Computed properties of BaPbTiSe4 (P21/m)

This crystal was modelled from BaSrTiSe4 (P21/m) by replacing Sr by Pb.

Structure relaxed by r2SCAN in the program VASP. Also run on that structure: the hybrid HSE06 (VASP). Relaxed separately: PBEsol (GPAW).

Computing times, on virtual CPUs of a shared Intel Xeon server
Method | k-points | One run
r2SCAN (VASP) | 4×4×3 | not given
r2SCAN (GPAW) | 4×4×3 | 10 min on 8 CPUs
PBEsol (GPAW) | 4×4×3 | 5.9 min on 4 CPUs
LAK (VASP) | 4×4×3 | not given
HSE06 (VASP) | 2×2×2 | not given
One run is the wall time to compute the 14-atom cell from scratch, at fixed geometry with those k-points, plus any analysis of its bands, orbitals and charges, which differs between methods.

A machine-learned potential finds that this structure, once disturbed, distorts and gains at least 12 meV per atom. Spin-orbit coupling is left out of the properties listed below, though the crystal holds Pb.

The crystal is monoclinic (P21/m). Its primitive cell in POSCAR format:
BaPbTiSe4
1.0
7.1612 0 0.0672
0 7.1188 0
-2.7299 0 8.3956
Ti Se Pb Ba
2 8 2 2
Direct
0.7201 0.75 0.8105
0.2799 0.25 0.1895
0.9145 0.75 0.0817
0.0855 0.25 0.9183
0.9172 0.75 0.6349
0.0828 0.25 0.3651
0.499 0.0063 0.7543
0.501 0.9937 0.2457
0.501 0.5063 0.2457
0.499 0.4937 0.7543
0.2515 0.75 0.9499
0.7485 0.25 0.0501
0.2385 0.75 0.4359
0.7615 0.25 0.5641

Ba has 6 Se at 3.29 to 3.40 Å; Ti has 4 Se at 2.37 to 2.39 Å; Pb has 6 Se at 2.98 to 3.36 Å.

At 0 K, the machine-learned potential SevenNet-0 finds it unstable, with imaginary vibration at the zone centre (down to 32i cm⁻¹).

Property | r2SCAN | HSE06 | PBEsol
Band gap (eV) | 2.07 | 2.57 | 1.61
Formation energy (eV/atom) | −1.421 | n/a | −1.171
Volume per atom (Å³) | 30.67 | n/a | 28.87
Harmonic-mean electron mass (m_e) | 0.695 | n/a | 0.656

In r2SCAN the gap is nearly direct; the valence edge is mainly Se p; the conduction edge is mainly Ti d. The hybrid DSH in the program VASP has no result, as it needs a permittivity, and no sound one was reached.